Magnetic moments of Ni3MoF12 (I4/mmm)

The starting structure is that of Cu3SbF12 (Im-3m), with Cu replaced by Ni, and Sb replaced by Mo.

VASP relaxed the atoms and the lattice in PBE+U, with PBE PAW potentials (F, Ni_pv, Mo_pv), a 520 eV cutoff, Gaussian smearing of 0.05 eV, U = 6.2 eV on Ni d, U = 4.38 eV on Mo d and 4×4×4 k-points along the computed cell's own vectors. r2SCAN was run once at that geometry, with no U, from the same starting spins. The spins are collinear and spin–orbit coupling is left out, so no moment has an orbital part. An atom's moment is the part within a sphere round it, so the atoms' moments needn't add up to the cell's. In a test, such moments on V to Ni lay typically 0.2 to 0.4 μB from measured ordered moments. In a test, a search of spin orders like the one below ended with antiparallel spins for three in four known antiferromagnets, and with parallel ones for seven in eight ferromagnets.

Computing times, on virtual CPUs of a shared Intel Xeon server
Method | k-points | Work | Runs | Total CPU time
PBE+U (VASP) | 4×4×4 | 1 cell of 16 atoms, relaxed | 11 | 12 h
r2SCAN (VASP) | 4×4×4 | 1 cell of 16 atoms, fixed geometry | 1 | 97 min
A total includes any relaxation, mostly from another method's geometry, and further runs for band edges, spin states, other properties or references, whose cells and meshes can differ.

A machine-learned potential finds that the relaxed structure, once disturbed, distorts and gains about 19 meV per atom or more. The relaxed crystal lies within 0.1 Å of the higher symmetry Im-3m. In a test of crystals so near a higher symmetry, about one in twenty had stopped over 1 meV per atom short of its minimum. In a metal, r2SCAN tends to overstate moments. The PBE+U formation energy is against the pure elements, each relaxed by the same method but with no U on Ni or Mo. It includes the fitted corrections of Wang et al. (2021) that the Materials Project uses: −0.462 eV for each F, −2.541 eV for each Ni and −3.202 eV for each Mo. In a test on known compounds, such values lay typically 0.05 eV per atom from measured enthalpies, and over 0.18 in one case of ten. It doesn't show whether the crystal is stable against other compounds.

The crystal is tetragonal, I4/mmm (No. 139), with a = 7.887 Å, c = 7.840 Å. These and the sites are of the conventional cell, and the computed one has 16 atoms.

Element | Site | Position | Spin moment in PBE+U (μB) | Spin moment in r2SCAN (μB)
F | 4d | 0, 1/2, 1/4 | −0.07 | 0.13
F | 8i | 0, 0.2403, 0 | 0.00 | 0.00
F | 4e | 0, 0, 0.2372 | 0.00 | −0.01
F | 8j | 0.2450, 1/2, 0 | −0.05 | 0.03
Ni | 4c | 0, 1/2, 0 | 1.68 | 1.95
Ni | 2b | 0, 0, 1/2 | −1.85 | −1.77
Mo | 2a | 0, 0, 0 | −0.79 | −0.64

Property | Method and value
Net spin moment of the 16-atom cell | PBE+U gives 0.36 μB, r2SCAN gives 1.85 μB
Formation energy | PBE+U gives −2.276 eV/atom
Volume | PBE+U gives 15.24 Å³ per atom

In PBE+U the state given has antiparallel spins that don't cancel, and no gap or one of under 0.1 eV. Its spins started with sizes of 3 μB on Ni and 1 μB on Mo. The crystal was first relaxed from a start with parallel spins, and two other patterns of signs were then tried at that geometry. The lower lay 2 meV per atom of Mo or Ni below the first state, so it was relaxed in its turn and is the one given. The first had parallel spins, with a net moment of 6.00 μB for this cell. So small a difference leaves the true order open. The relaxation kept the symmetry of the atoms and their starting spins. Any distortions of under 0.02 Å were then averaged out. The crystal started in the space group Im-3m and ended in I4/mmm. That change may belong to this one state at 0 K, and need not be seen in a sample. r2SCAN reached another spin state than PBE+U did.